Relaxed structures: PtSbTe

In PtSbTe, every Sb atom was replaced by As or Bi. Each began in the structure of PtSbTe, and the atoms and the lattice relaxed within its symmetry.

PtSbTe (Pmn21), relaxed in BLYP (VASP):
{"group": "Pmn2_1", "cell": {"a": 4.307, "b": 5.639, "c": 6.786}, "sites": [["Pt", "2a", 0, 0.2353, 0.0002], ["Sb", "2a", 0, 0.0306, 0.3701], ["Te", "2a", 0, 0.4639, 0.6278]]}

PtSbTe (Pmn21), relaxed in mBEEF (VASP):
{"group": "Pmn2_1", "cell": {"a": 4.15, "b": 5.38, "c": 6.487}, "sites": [["Pt", "2a", 0, 0.2434, 0], ["Sb", "2a", 0, 0.0269, 0.3683], ["Te", "2a", 0, 0.4681, 0.6297]]}

PtSbTe (Pmn21), relaxed in HISS (our DFT code):
{"group": "Pmn2_1", "cell": {"a": 4.172, "b": 5.432, "c": 6.473}, "sites": [["Pt", "2a", 0, 0.2399, 0.9998], ["Sb", "2a", 0, 0.0296, 0.3706], ["Te", "2a", 0, 0.462, 0.6277]]}

PtSbTe (Pmn21), relaxed in vdW-DF-cx (SIESTA):
{"group": "Pmn2_1", "cell": {"a": 4.167, "b": 5.522, "c": 6.561}, "sites": [["Pt", "2a", 0, 0.2394, 0.0002], ["Sb", "2a", 0, 0.0304, 0.3691], ["Te", "2a", 0, 0.465, 0.6288]]}

PtAsTe (Pmn21), relaxed in PBEsol (our DFT code):
{"group": "Pmn2_1", "cell": {"a": 4.042, "b": 5.172, "c": 6.284}, "sites": [["As", "2a", 0, 0.0313, 0.3714], ["Pt", "2a", 0, 0.2227, 0.0033], ["Te", "2a", 0, 0.4588, 0.6234]]}

PtAsTe (Pmn21), relaxed in BLYP (VASP):
{"group": "Pmn2_1", "cell": {"a": 4.175, "b": 5.391, "c": 6.527}, "sites": [["As", "2a", 0, 0.0338, 0.3731], ["Pt", "2a", 0, 0.222, 0.0033], ["Te", "2a", 0, 0.4561, 0.6217]]}

PtAsTe (Pmn21), relaxed in r2SCAN+SOC (our DFT code):
{"group": "Pmn2_1", "cell": {"a": 4.048, "b": 5.238, "c": 6.322}, "sites": [["As", "2a", 0, 0.0334, 0.3722], ["Pt", "2a", 0, 0.2214, 0.0031], ["Te", "2a", 0, 0.4563, 0.6228]]}

PtAsTe (Pmn21), relaxed in HISS (our DFT code):
{"group": "Pmn2_1", "cell": {"a": 4.051, "b": 5.185, "c": 6.229}, "sites": [["As", "2a", 0, 0.0332, 0.3736], ["Pt", "2a", 0, 0.2246, 0.0031], ["Te", "2a", 0, 0.4538, 0.6214]]}

PtAsTe (Pmn21), relaxed in vdW-DF-cx (SIESTA):
{"group": "Pmn2_1", "cell": {"a": 4.045, "b": 5.273, "c": 6.33}, "sites": [["As", "2a", 0, 0.0324, 0.3714], ["Pt", "2a", 0, 0.2194, 0.0037], ["Te", "2a", 0, 0.4572, 0.6231]]}

PtBiTe (Pmn21), relaxed in PBEsol (our DFT code):
{"group": "Pmn2_1", "cell": {"a": 4.232, "b": 5.509, "c": 6.643}, "sites": [["Bi", "2a", 0, 0.0258, 0.3671], ["Pt", "2a", 0, 0.2619, 0.9985], ["Te", "2a", 0, 0.4713, 0.6325]]}

PtBiTe (Pmn21), relaxed in BLYP (VASP):
{"group": "Pmn2_1", "cell": {"a": 4.388, "b": 5.732, "c": 6.928}, "sites": [["Bi", "2a", 0, 0.0273, 0.3686], ["Pt", "2a", 0, 0.2559, 0.9983], ["Te", "2a", 0, 0.4682, 0.6312]]}

PtBiTe (Pmn21), relaxed in mBEEF (VASP):
{"group": "Pmn2_1", "cell": {"a": 4.216, "b": 5.496, "c": 6.602}, "sites": [["Bi", "2a", 0, 0.0249, 0.3677], ["Pt", "2a", 0, 0.2647, 0.9983], ["Te", "2a", 0, 0.4724, 0.6321]]}

PtBiTe (Pmn21), relaxed in r2SCAN+SOC (our DFT code):
{"group": "Pmn2_1", "cell": {"a": 4.237, "b": 5.593, "c": 6.702}, "sites": [["Bi", "2a", 0, 0.0259, 0.3671], ["Pt", "2a", 0, 0.2613, 0.9983], ["Te", "2a", 0, 0.4703, 0.6327]]}

PtBiTe (Pmn21), relaxed in HSE06 (our DFT code):
{"group": "Pmn2_1", "cell": {"a": 4.249, "b": 5.532, "c": 6.64}, "sites": [["Bi", "2a", 0, 0.026, 0.3683], ["Pt", "2a", 0, 0.2609, 0.9985], ["Te", "2a", 0, 0.4696, 0.6313]]}

PtBiTe (Pmn21), relaxed in HISS (our DFT code):
{"group": "Pmn2_1", "cell": {"a": 4.238, "b": 5.512, "c": 6.618}, "sites": [["Bi", "2a", 0, 0.0267, 0.3687], ["Pt", "2a", 0, 0.2608, 0.9985], ["Te", "2a", 0, 0.4689, 0.6309]]}

PtBiTe (Pmn21), relaxed in vdW-DF-cx (SIESTA):
{"group": "Pmn2_1", "cell": {"a": 4.234, "b": 5.607, "c": 6.68}, "sites": [["Bi", "2a", 0, 0.0275, 0.3677], ["Pt", "2a", 0, 0.2591, 0.9989], ["Te", "2a", 0, 0.4688, 0.6315]]}

PtBiTe (Pmn21), held on the lattice of PtSbTe, relaxed in r2SCAN (our DFT code):
{"group": "Pmn2_1", "cell": {"a": 4.179, "b": 5.476, "c": 6.578}, "sites": [["Bi", "2a", 0, 0.0281, 0.3674], ["Pt", "2a", 0, 0.2595, 0.9985], ["Te", "2a", 0, 0.4689, 0.6322]]}

PtBiTe (Pmn21), held on the lattice of PtSbTe, relaxed in PBEsol (our DFT code):
{"group": "Pmn2_1", "cell": {"a": 4.164, "b": 5.413, "c": 6.524}, "sites": [["Bi", "2a", 0, 0.0267, 0.3668], ["Pt", "2a", 0, 0.2627, 0.9987], ["Te", "2a", 0, 0.4705, 0.6326]]}

PtBiTe (Pmn21), held on the lattice of PtSbTe, relaxed in BLYP (VASP):
{"group": "Pmn2_1", "cell": {"a": 4.307, "b": 5.64, "c": 6.785}, "sites": [["Bi", "2a", 0, 0.0282, 0.3681], ["Pt", "2a", 0, 0.2578, 0.9984], ["Te", "2a", 0, 0.468, 0.6316]]}

PtBiTe (Pmn21), held on the lattice of PtSbTe, relaxed in r2SCAN+SOC (our DFT code):
{"group": "Pmn2_1", "cell": {"a": 4.174, "b": 5.484, "c": 6.573}, "sites": [["Bi", "2a", 0, 0.0269, 0.3667], ["Pt", "2a", 0, 0.2621, 0.9985], ["Te", "2a", 0, 0.4696, 0.6329]]}

PtBiTe (Pmn21), held on the lattice of PtSbTe, relaxed in HISS (our DFT code):
{"group": "Pmn2_1", "cell": {"a": 4.172, "b": 5.432, "c": 6.474}, "sites": [["Bi", "2a", 0, 0.0274, 0.3689], ["Pt", "2a", 0, 0.2618, 0.9985], ["Te", "2a", 0, 0.469, 0.6307]]}

PtBiTe (Pmn21), held on the lattice of PtSbTe, relaxed in vdW-DF-cx (SIESTA):
{"group": "Pmn2_1", "cell": {"a": 4.168, "b": 5.521, "c": 6.561}, "sites": [["Bi", "2a", 0, 0.0286, 0.3677], ["Pt", "2a", 0, 0.2599, 0.9988], ["Te", "2a", 0, 0.4683, 0.6316]]}
